Relaxed structures: Ga2TeS

In a sheet of Ga2TeS, one Ga atom in 18 (next to 1 Ga and 3 Te) was replaced by Zn, Cd or Sn. All runs used one cell of 36 atoms, in which the atoms and the in-plane lattice relaxed.

A sheet of Ga2TeS, relaxed in PBEsol (GPAW):
36
Lattice="11.5078 0 0 -5.7539 9.9661 0 0 0 17.7969" pbc="T T F"
S 0 2.215 6.497
S 3.836 2.215 6.497
S 7.672 2.215 6.497
S -1.918 5.537 6.497
S 1.918 5.537 6.497
S 5.754 5.537 6.497
S -3.836 8.859 6.497
S 0 8.859 6.497
S 3.836 8.859 6.497
Ga 1.918 1.107 7.473
Ga 5.754 1.107 7.473
Ga 9.59 1.107 7.473
Ga 0 4.429 7.473
Ga 3.836 4.429 7.473
Ga 7.672 4.429 7.473
Ga -1.918 7.751 7.473
Ga 1.918 7.751 7.473
Ga 5.754 7.751 7.473
Ga 1.918 1.107 9.913
Ga 5.754 1.107 9.913
Ga 9.59 1.107 9.913
Ga 0 4.429 9.913
Ga 3.836 4.429 9.913
Ga 7.672 4.429 9.913
Ga -1.918 7.751 9.913
Ga 1.918 7.751 9.913
Ga 5.754 7.751 9.913
Te 0 2.215 11.287
Te 3.836 2.215 11.287
Te 7.672 2.215 11.287
Te -1.918 5.537 11.287
Te 1.918 5.537 11.287
Te 5.754 5.537 11.287
Te -3.836 8.859 11.287
Te 0 8.859 11.287
Te 3.836 8.859 11.287

Zn substituting for Ga (next to 1 Ga and 3 Te) in a sheet of Ga2TeS, 1 in 18, relaxed in r2SCAN (VASP):
36
Lattice="11.4538 0 0 -5.7269 9.9192 0 0 0 17.7969" pbc="T T F"
S -0.015 2.213 6.453
S 3.833 2.213 6.453
S 7.636 2.204 6.521
S -1.909 5.511 6.521
S 1.909 5.502 6.521
S 5.726 5.511 6.521
S -3.818 8.799 6.453
S -0.007 8.821 6.521
S 3.825 8.821 6.521
Ga 1.909 1.102 7.538
Ga 5.698 1.125 7.455
Ga 9.573 1.125 7.455
Ga -0.006 4.372 7.455
Ga 3.824 4.372 7.455
Ga 7.636 4.409 7.465
Ga -1.943 7.728 7.455
Ga 1.909 7.715 7.46
Ga 5.761 7.728 7.455
Zn 1.909 1.102 9.919
Ga 5.68 1.125 9.896
Ga 9.592 1.125 9.896
Ga 0.004 4.356 9.896
Ga 3.814 4.356 9.896
Ga 7.636 4.409 9.898
Ga -1.953 7.744 9.896
Ga 1.909 7.715 9.89
Ga 5.77 7.744 9.896
Te 7.636 2.194 11.281
Te -1.9 5.516 11.281
Te 1.909 5.504 11.279
Te 5.718 5.516 11.281
Te -0.006 8.821 11.279
Te 3.824 8.821 11.279
Te 0.002 2.203 11.363
Te 3.816 2.203 11.363
Te -3.818 8.82 11.363

Zn substituting for Ga (next to 1 Ga and 3 Te) in a sheet of Ga2TeS, 1 in 18, relaxed in PBEsol (GPAW):
36
Lattice="11.3787 0 0 -5.6894 9.8543 0 0 0 17.7969" pbc="T T F"
S -0.003 2.191 6.427
S 3.796 2.191 6.427
S -3.793 8.756 6.427
S 7.586 2.187 6.49
S -1.894 5.476 6.49
S 1.896 5.465 6.489
S 5.687 5.476 6.49
S -0.008 8.764 6.489
S 3.801 8.764 6.489
Ga 5.658 1.117 7.455
Ga 9.513 1.117 7.455
Ga -0.004 4.342 7.455
Ga 3.797 4.342 7.455
Ga 7.586 4.38 7.465
Ga -1.931 7.68 7.455
Ga 1.896 7.664 7.458
Ga 5.724 7.68 7.455
Ga 1.896 1.095 7.558
Zn 1.896 1.095 9.937
Ga 5.638 1.121 9.899
Ga 9.533 1.121 9.899
Ga 0.003 4.322 9.899
Ga 3.79 4.322 9.899
Ga 7.586 4.38 9.903
Ga -1.945 7.696 9.899
Ga 1.896 7.664 9.89
Ga 5.737 7.696 9.899
Te 7.586 2.177 11.305
Te -1.885 5.481 11.305
Te 1.896 5.467 11.301
Te 5.678 5.481 11.305
Te -0.007 8.763 11.301
Te 3.8 8.763 11.301
Te 0.01 2.184 11.387
Te 3.783 2.184 11.387
Te -3.793 8.771 11.387

Cd substituting for Ga (next to 1 Ga and 3 Te) in a sheet of Ga2TeS, 1 in 18, relaxed in r2SCAN (VASP):
36
Lattice="11.4765 0 0 -5.7382 9.9389 0 0 0 17.7969" pbc="T T F"
S -0.041 2.232 6.373
S 3.866 2.232 6.373
S -3.825 8.787 6.373
S 7.651 2.202 6.546
S -1.907 5.525 6.546
S 1.913 5.506 6.54
S 5.732 5.525 6.546
S -0.014 8.842 6.54
S 3.839 8.842 6.54
Ga 1.913 1.104 7.347
Ga 5.691 1.135 7.458
Ga 9.611 1.135 7.458
Ga -0.002 4.361 7.458
Ga 3.828 4.361 7.458
Ga 7.651 4.417 7.475
Ga 1.913 7.73 7.469
Ga -1.963 7.756 7.458
Ga 5.788 7.756 7.458
Cd 1.913 1.104 9.854
Ga 5.658 1.146 9.909
Ga 9.644 1.146 9.909
Ga 0.004 4.327 9.909
Ga 3.821 4.327 9.909
Ga 7.651 4.417 9.903
Ga 1.913 7.73 9.891
Ga -1.989 7.779 9.909
Ga 5.814 7.779 9.909
Te 7.651 2.189 11.257
Te -1.896 5.531 11.257
Te 1.913 5.508 11.256
Te 5.722 5.531 11.257
Te -0.011 8.841 11.256
Te 3.837 8.841 11.256
Te -0.072 2.25 11.49
Te 3.897 2.25 11.49
Te -3.825 8.752 11.49

Cd substituting for Ga (next to 1 Ga and 3 Te) in a sheet of Ga2TeS, 1 in 18, relaxed in PBEsol (GPAW):
36
Lattice="11.4004 0 0 -5.7002 9.873 0 0 0 17.7969" pbc="T T F"
S -0.028 2.21 6.346
S 3.828 2.21 6.346
S -3.8 8.743 6.346
S 7.6 2.186 6.517
S -1.893 5.489 6.517
S 1.9 5.469 6.509
S 5.693 5.489 6.517
S -0.014 8.784 6.509
S 3.814 8.784 6.509
Ga 1.9 1.097 7.372
Ga 5.648 1.127 7.458
Ga 9.552 1.127 7.458
Ga 0 4.328 7.458
Ga 3.8 4.328 7.458
Ga 7.6 4.388 7.481
Ga -1.952 7.709 7.458
Ga 1.9 7.679 7.47
Ga 5.753 7.709 7.458
Cd 1.9 1.097 9.867
Ga 5.614 1.142 9.91
Ga 9.587 1.142 9.91
Ga 0.005 4.291 9.91
Ga 3.796 4.291 9.91
Ga 7.6 4.388 9.914
Ga -1.982 7.732 9.91
Ga 1.9 7.679 9.895
Ga 5.782 7.732 9.91
Te 7.6 2.169 11.282
Te -1.878 5.498 11.282
Te 1.9 5.469 11.279
Te 5.678 5.498 11.282
Te -0.014 8.784 11.279
Te 3.814 8.784 11.279
Te -0.056 2.227 11.508
Te 3.856 2.227 11.508
Te -3.8 8.711 11.508

Sn substituting for Ga (next to 1 Ga and 3 Te) in a sheet of Ga2TeS, 1 in 18, spin-polarized, relaxed in r2SCAN (VASP):
36
Lattice="11.641 0 0 -5.8205 10.0814 0 0 0 17.7969" pbc="T T F"
S -0.141 2.322 6.462
S 4.022 2.322 6.462
S -3.88 8.798 6.462
S 7.761 2.241 6.558
S -1.941 5.6 6.558
S 1.94 5.596 6.566
S 5.821 5.6 6.558
S -0.004 8.963 6.566
S 3.884 8.963 6.566
Ga 1.94 1.12 7.033
Ga 5.835 1.142 7.474
Ga 9.686 1.142 7.474
Ga -0.026 4.483 7.474
Ga 3.906 4.483 7.474
Ga 7.761 4.481 7.49
Ga -1.951 7.818 7.474
Ga 1.94 7.841 7.485
Ga 5.832 7.818 7.474
Sn 1.94 1.12 9.794
Ga 5.829 1.12 9.92
Ga 9.692 1.12 9.92
Ga -0.004 4.488 9.92
Ga 3.885 4.488 9.92
Ga 7.761 4.481 9.93
Ga -1.935 7.833 9.92
Ga 1.94 7.841 9.925
Ga 5.816 7.833 9.92
Te 7.761 2.24 11.282
Te -1.94 5.601 11.282
Te 1.94 5.597 11.277
Te 5.82 5.601 11.282
Te -0.003 8.963 11.277
Te 3.883 8.963 11.277
Te -0.065 2.278 11.358
Te 3.945 2.278 11.358
Te -3.88 8.887 11.358

Sn substituting for Ga (next to 1 Ga and 3 Te) in a sheet of Ga2TeS, 1 in 18, spin-polarized, relaxed in PBEsol (GPAW):
36
Lattice="11.5736 0 0 -5.7868 10.023 0 0 0 17.7969" pbc="T T F"
S 7.716 2.227 6.524
S -0.08 2.273 6.459
S 3.938 2.273 6.459
S -1.929 5.568 6.524
S 1.929 5.572 6.524
S 5.787 5.568 6.524
S -3.858 8.817 6.459
S 0.003 8.908 6.524
S 3.855 8.908 6.524
Ga 1.929 1.114 7.116
Ga 5.8 1.116 7.467
Ga 9.631 1.116 7.467
Ga -0.009 4.465 7.467
Ga 3.866 4.465 7.467
Ga 7.716 4.455 7.481
Ga -1.924 7.783 7.467
Ga 1.929 7.796 7.484
Ga 5.782 7.783 7.467
Sn 1.929 1.114 9.827
Ga 5.801 1.106 9.918
Ga 9.631 1.106 9.918
Ga 0 4.471 9.918
Ga 3.858 4.471 9.918
Ga 7.716 4.455 9.924
Ga -1.915 7.788 9.918
Ga 1.929 7.796 9.931
Ga 5.773 7.788 9.918
Te 7.716 2.229 11.302
Te -1.93 5.568 11.302
Te 1.929 5.565 11.307
Te 5.788 5.568 11.302
Te -0.002 8.911 11.307
Te 3.86 8.911 11.307
Te -0.068 2.266 11.368
Te 3.926 2.266 11.368
Te -3.858 8.831 11.368
